Hexagonal Zn7Sb from first principles

This crystal was derived from Mg7Sb (P-6m2) by replacing Mg by Zn.

r2SCAN: meta-GGA DFT (our DFT code), gave the structure
HSE06: hybrid DFT (our DFT code), relaxed for itself
PBEsol: plane-wave DFT (our DFT code), relaxed for itself
MACE-MPA-0: machine-learned potential, relaxed for itself

Computing times, on virtual CPUs of a shared AMD EPYC server
Method | k-points | One run
r2SCAN (our DFT code) | 7×7×7 | 41 s on 1 CPU
r2SCAN (VASP) | 7×7×7 | not given
PBEsol (our DFT code) | 7×7×7 | 27 s on 1 CPU
r2SCAN+SOC (our DFT code) | 7×7×7 | 93 s on 1 CPU
OFR2 (VASP) | 7×7×7 | not given
HSE06 (our DFT code) | 6×6×6 | 69 s on 4 CPUs
MACE-MPA-0 | n/a | under 1 s on 1 CPU
One run is the wall time to compute the 8-atom cell from scratch, at fixed geometry with those k-points, plus any analysis of its bands, orbitals and charges, which differs between methods.

The cell's proportions changed by 24% as it relaxed. A machine-learned potential finds that this structure, once disturbed, distorts and gains at least 38 meV per atom. HSE06 tends to make a metal's bands too wide and its moments too large, so a GGA is often nearer to measurement. The density of states is a broadened average over interpolated bands, and can be 20% or more from the value at the Fermi level itself.

The crystal is hexagonal, P-6m2 (No. 187), with a = 6.191 Å, c = 4.102 Å. Its sites are Zn 1e (2/3, 1/3, 0), 3j (0.1936, 0.3872, 0), 3k (0.5134, 0.0269, 1/2); Sb 1b (0, 0, 1/2).

At 0 K, HSE06 finds it unstable against strain. In r2SCAN it is unstable against its elements.

Property | r2SCAN | HSE06 | PBEsol | MACE-MPA-0
Formation energy (eV/atom) | 0.169 | 0.132 | 0.144 | 0.098
Volume per atom (Å³) | 17.02 | 17.78 | 16.64 | 17.70
Density of states at E_F (states/eV per atom) | 0.37 | 0.33 | 0.38 | n/a
Highest phonon at Γ (cm⁻¹) | n/a | 189 | 199 | 164

It has no band gap in r2SCAN, and the states at the Fermi level are mainly Zn s and Zn p. It has none in HSE06 either.